Relaxed structures: Sr2In2O5

The amount of P in Sr2In2O5 was varied, by putting it in place of one O atom (site 3 of 3) in cells of 36 and 18 atoms. In each cell the atoms and the lattice relaxed.

Sr2In2O5 (Ima2), relaxed in PBEsol (Quantum ESPRESSO):
{"group": "Ima2", "cell": {"a": 15.708, "b": 6.051, "c": 5.817}, "sites": [["In", "4a", 0, 0, 0.9982], ["In", "4b", 0.25, 0.5634, 0.4587], ["O", "4b", 0.25, 0.6168, 0.1001], ["O", "8c", 0.0173, 0.743, 0.2433], ["O", "8c", 0.1387, 0.0816, 0.0474], ["Sr", "8c", 0.1072, 0.0254, 0.4838]]}

P substituting for O (site 3 of 3) in Sr2In2O5 (Ima2), 5% P, spin-polarized, relaxed in PBEsol (Quantum ESPRESSO):
36
Lattice="0.0122 6.3293 -5.8711 -0.0726 -6.2872 -5.8281 -7.7144 -3.2198 2.8947" pbc="T T T"
O -0.321 -1.308 -10.121
O -3.884 -0.72 -9.393
In -0.108 -3.019 -8.779
Sr -1.777 0.352 -8.679
In -0.061 3.184 -8.743
In -3.73 -2.619 -8.55
O -7.639 -1.571 -7.355
O -0.654 -1.763 -7.237
O -0.09 4.709 -7.231
O -3.885 -2.38 -6.474
O -2.274 -5.781 -6.179
O -5.608 -5.651 -6.099
O -5.597 0.417 -6.144
O -2.2 0.532 -6.14
Sr -6.091 -3.282 -5.882
In -0.116 -0.238 -5.928
Sr -1.63 2.931 -5.903
In -0.155 -6.223 -5.812
Sr -1.836 -3.386 -5.588
In -3.856 -0.49 -5.61
O -7.553 -1.653 -4.45
O -0.417 -1.669 -4.356
O -5.62 -3.92 -3.462
O -3.872 -0.779 -3.531
O -2.113 2.546 -3.393
O -5.502 2.851 -3.06
O -2.325 -3.572 -2.976
Sr -5.861 0.532 -2.871
Sr -6.135 -6.255 -2.848
Sr -1.641 0.118 -2.84
In -4.191 -2.687 -2.61
P -6.843 -1.743 -1.602
O -3.819 -2.437 -0.499
In -3.912 -0.478 0.206
Sr -5.853 -3.581 0.356
O -7.425 -1.676 1.335

P substituting for O (site 3 of 3) in Sr2In2O5 (Ima2), 10% P, spin-polarized, relaxed in PBEsol (Quantum ESPRESSO):
18
Lattice="-0.0199 -0.0882 5.854 -0.0839 6.7572 -0.0885 -7.7354 3.4419 2.9095" pbc="T T T"
In -0.201 6.415 -0.035
O -0.251 4.613 1.033
O -3.848 5.914 2.317
O -5.527 2.789 2.576
Sr -6.012 7.144 2.645
O -2.328 2.905 2.676
In -0.222 3.567 2.905
Sr -1.86 7.26 3.097
In -4.007 4.016 3.178
O -0.37 5.457 3.916
P -7.031 4.976 4.366
O -0.044 2.171 4.509
O -3.82 4.141 5.284
O -2.312 7.132 5.555
O -5.603 7.297 5.946
Sr -1.856 2.845 5.992
Sr -5.835 2.852 6.031
In -3.985 6.06 6.052
